Relaxed structures: NbRu3

Films of NbRu3 with (311) faces were cut to different thicknesses. Each has the bulk's composition, and bare surfaces. The in-plane lattice was held at the bulk's, and all atoms relaxed.

NbRu3 (Pm-3m), relaxed in r2SCAN+D3(BJ):
{"group": "Pm-3m", "cell": {"a": 3.856}, "sites": [["Nb", "1a", 0, 0, 0], ["Ru", "3c", 0, 0.5, 0.5]]}

The (311) surface of NbRu3 (Pm-3m), 3.5 Å film, relaxed in r2SCAN:
12
Lattice="5.4752 0 0 -2.7376 9.0796 0 0 0 15.3224" pbc="T T F"
Ru 1.331 2.095 6.655
Ru 4.144 2.095 6.655
Nb 0 6.551 6.653
Ru 2.738 6.776 6.697
Ru 0 4.127 7.661
Nb 2.738 4.127 7.661
Ru -1.369 8.667 7.661
Ru 1.369 8.667 7.661
Ru 2.738 1.478 8.625
Nb 0 1.703 8.669
Ru -1.331 6.159 8.668
Ru 1.331 6.159 8.668

The (311) surface of NbRu3 (Pm-3m), 3.5 Å film, relaxed in PBEsol:
12
Lattice="5.4469 0 0 -2.7234 9.0326 0 0 0 15.3224" pbc="T T F"
Nb 0 6.541 6.642
Ru 1.324 2.08 6.663
Ru 4.123 2.08 6.663
Ru 2.723 6.722 6.692
Ru 0 4.106 7.661
Nb 2.723 4.106 7.661
Ru -1.362 8.622 7.661
Ru 1.362 8.622 7.661
Ru 2.723 1.489 8.63
Nb 0 1.67 8.68
Ru -1.324 6.131 8.659
Ru 1.324 6.131 8.659

The (311) surface of NbRu3 (Pm-3m), 4.6 Å film, relaxed in r2SCAN:
16
Lattice="5.4752 0 0 -2.7376 9.0796 0 0 0 16.4836" pbc="T T F"
Ru 1.396 1.901 6.699
Ru 4.08 1.901 6.699
Ru 2.738 6.581 6.681
Nb 0 6.408 6.822
Ru 0 3.97 7.546
Nb 2.738 4.062 7.567
Ru -1.395 8.617 7.566
Ru 1.395 8.617 7.566
Nb 0 1.716 8.917
Ru 2.738 1.808 8.937
Ru -1.395 6.241 8.917
Ru 1.395 6.241 8.917
Nb 0 8.45 9.662
Ru 1.342 3.877 9.785
Ru 4.133 3.877 9.785
Ru 2.738 8.277 9.803

The (311) surface of NbRu3 (Pm-3m), 4.6 Å film, relaxed in PBEsol:
16
Lattice="5.4469 0 0 -2.7234 9.0326 0 0 0 16.4836" pbc="T T F"
Ru 1.385 1.903 6.701
Ru 4.062 1.903 6.701
Ru 2.723 6.57 6.693
Nb 0 6.378 6.798
Ru 0 3.95 7.56
Nb 2.723 4.056 7.563
Ru -1.376 8.579 7.583
Ru 1.376 8.579 7.583
Nb 0 1.692 8.921
Ru 2.723 1.798 8.924
Ru -1.376 6.202 8.901
Ru 1.376 6.202 8.901
Nb 0 8.403 9.685
Ru 1.339 3.845 9.782
Ru 4.108 3.845 9.782
Ru 2.723 8.211 9.791

The (311) surface of NbRu3 (Pm-3m), 5.8 Å film, relaxed in r2SCAN:
20
Lattice="5.4752 0 0 -2.7376 9.0796 0 0 0 17.6447" pbc="T T F"
Ru 1.409 2.024 6.612
Ru 4.066 2.024 6.612
Ru 2.738 6.695 6.637
Nb 0 6.518 6.68
Ru 0 4.047 7.605
Ru -1.356 8.665 7.615
Ru 1.356 8.665 7.615
Nb 2.738 4.098 7.766
Nb 0 1.651 8.822
Ru 2.738 1.651 8.822
Ru -1.369 6.191 8.822
Ru 1.369 6.191 8.822
Nb 0 8.283 9.879
Ru 1.382 3.716 10.03
Ru 4.093 3.716 10.03
Ru 2.738 8.334 10.039
Ru 1.409 1.277 11.032
Ru 4.066 1.277 11.032
Ru 0 5.686 11.008
Nb 2.738 5.863 10.964

The (311) surface of NbRu3 (Pm-3m), 5.8 Å film, relaxed in PBEsol:
20
Lattice="5.4469 0 0 -2.7234 9.0326 0 0 0 17.6447" pbc="T T F"
Ru 1.4 2.013 6.624
Ru 4.047 2.013 6.624
Nb 0 6.499 6.681
Ru 2.723 6.657 6.656
Ru 0 4.032 7.614
Ru -1.35 8.62 7.626
Ru 1.35 8.62 7.626
Nb 2.723 4.081 7.756
Nb 0 1.642 8.822
Ru 2.723 1.642 8.822
Ru -1.362 6.159 8.822
Ru 1.362 6.159 8.822
Nb 0 8.237 9.889
Ru 1.373 3.697 10.019
Ru 4.073 3.697 10.019
Ru 2.723 8.285 10.031
Ru 1.4 1.271 11.021
Ru 4.047 1.271 11.021
Ru 0 5.66 10.988
Nb 2.723 5.818 10.964

The (311) surface of NbRu3 (Pm-3m), 7.0 Å film, relaxed in r2SCAN:
24
Lattice="5.4752 0 0 -2.7376 9.0796 0 0 0 18.8059" pbc="T T F"
Ru 1.419 1.934 6.633
Ru 4.056 1.934 6.633
Ru 2.738 6.694 6.643
Nb 0 6.477 6.722
Ru 0 3.99 7.586
Nb 2.738 4.133 7.596
Ru -1.379 8.705 7.586
Ru 1.379 8.705 7.586
Ru -1.37 6.147 8.816
Ru 1.37 6.147 8.816
Ru 2.738 1.693 8.866
Nb 0 1.666 8.984
Nb 0 8.239 9.822
Ru 2.738 8.212 9.94
Ru 1.37 3.758 9.99
Ru 4.105 3.758 9.99
Ru 1.379 1.2 11.22
Ru 4.096 1.2 11.22
Nb 2.738 5.772 11.21
Ru 0 5.915 11.22
Nb 0 3.428 12.083
Ru 2.738 3.211 12.163
Ru -1.419 7.971 12.173
Ru 1.419 7.971 12.173

The (311) surface of NbRu3 (Pm-3m), 7.0 Å film, relaxed in PBEsol:
24
Lattice="5.4469 0 0 -2.7234 9.0326 0 0 0 18.8059" pbc="T T F"
Ru 1.403 1.935 6.648
Ru 4.043 1.935 6.648
Nb 0 6.47 6.727
Ru 2.723 6.656 6.67
Ru 0 3.987 7.599
Nb 2.723 4.102 7.609
Ru -1.371 8.655 7.602
Ru 1.371 8.655 7.602
Ru -1.362 6.116 8.822
Ru 1.362 6.116 8.822
Ru 2.723 1.679 8.865
Nb 0 1.662 8.962
Nb 0 8.192 9.843
Ru 2.723 8.175 9.941
Ru 1.362 3.738 9.984
Ru 4.085 3.738 9.984
Ru 1.371 1.199 11.204
Ru 4.076 1.199 11.204
Nb 2.723 5.752 11.197
Ru 0 5.867 11.207
Ru 2.723 3.198 12.136
Nb 0 3.384 12.079
Ru -1.403 7.918 12.158
Ru 1.403 7.918 12.158

The (311) surface of NbRu3 (Pm-3m), 7.0 Å film, relaxed in r2SCAN+D3(BJ):
24
Lattice="5.4534 0 0 -2.7267 9.0435 0 0 0 18.8059" pbc="T T F"
Ru 1.414 1.923 6.623
Ru 4.039 1.923 6.623
Ru 2.727 6.66 6.64
Nb 0 6.433 6.717
Ru 0 3.967 7.587
Nb 2.727 4.123 7.589
Ru -1.37 8.671 7.585
Ru 1.37 8.671 7.585
Ru -1.364 6.124 8.819
Ru 1.364 6.124 8.819
Ru 2.727 1.686 8.862
Nb 0 1.649 8.989
Nb 0 8.216 9.817
Ru 2.727 8.179 9.944
Ru 1.364 3.742 9.987
Ru 4.089 3.742 9.987
Ru 1.37 1.195 11.221
Ru 4.084 1.195 11.221
Nb 2.727 5.743 11.217
Ru 0 5.898 11.219
Nb 0 3.432 12.089
Ru 2.727 3.206 12.165
Ru -1.414 7.942 12.183
Ru 1.414 7.942 12.183
